Relaxed structures: TaNbN2

One point defect at a time was put into TaNbN2: Ta vacancy; N interstitial. The perfect cell has 32 atoms. Its lattice was held, and the atoms relaxed.

TaNbN2 (Imm2), relaxed in PBE (VASP):
{"group": "Imm2", "cell": {"a": 2.956, "b": 5.782, "c": 5.119}, "sites": [["N", "4d", 0, 0.249, 0.6667], ["Nb", "2a", 0, 0, 0.3325], ["Ta", "2b", 0, 0.5, 0.3342]]}

A neutral Ta vacancy in TaNbN2 (Imm2), 32-atom cell, relaxed in PBE (VASP):
{"group": "Fmm2", "cell": {"a": 11.564, "b": 11.824, "c": 10.238}, "sites": [["N", "8d", 0.1256, 0, 0.5827], ["N", "8d", 0.129, 0, 0.0963], ["N", "16e", 0.1233, 0.249, 0.0818], ["N", "16e", 0.1248, 0.1241, 0.335], ["N", "16e", 0.1278, 0.1336, 0.8274], ["Nb", "8b", 0.25, 0.25, 0.4138], ["Nb", "8c", 0, 0.1215, 0.1662], ["Nb", "8c", 0, 0.1266, 0.6683], ["Nb", "8d", 0.2376, 0, 0.9175], ["Ta", "4a", 0, 0, 0.418], ["Ta", "8c", 0, 0.2471, 0.9131], ["Ta", "16e", 0.2497, 0.1252, 0.6681]]}

A neutral N interstitial in TaNbN2 (Imm2), 32-atom cell, relaxed in PBE (VASP):
33
Lattice="0 5.7821 -5.1191 0 5.7821 5.1191 5.9119 0 -5.1191" pbc="T T T"
Nb 4.482 8.602 -5.96
Nb 4.531 2.943 -5.92
Ta 1.524 5.767 -5.949
Ta 4.477 5.767 -5.949
N 4.487 1.407 -4.265
N 1.504 4.283 -4.232
N 4.498 4.283 -4.232
N 1.543 7.192 -4.228
N 4.459 7.192 -4.228
N 4.503 10.073 -4.235
Ta 3.001 8.732 -3.458
Ta 3.001 2.822 -3.388
Nb 3.001 5.637 -3.447
Nb 0.054 5.743 -3.378
N 3.001 1.397 -1.684
N 3.001 4.197 -1.683
N 0.046 4.298 -1.687
N 3.001 6.536 -1.677
N 0.075 7.176 -1.667
N 3.001 7.833 -1.698
N 3.001 10.179 -1.682
Nb 1.519 2.82 -0.841
Ta 1.464 5.641 -0.784
Ta 4.538 5.641 -0.784
Nb 1.471 8.725 -0.801
N 1.498 4.291 0.884
N 1.514 7.189 0.854
Ta 0.051 2.841 1.745
Nb 0.035 5.743 1.741
Nb 3.001 5.761 1.726
Ta 0.039 8.624 1.745
N 0.044 4.298 3.432
N 0.015 7.176 3.452
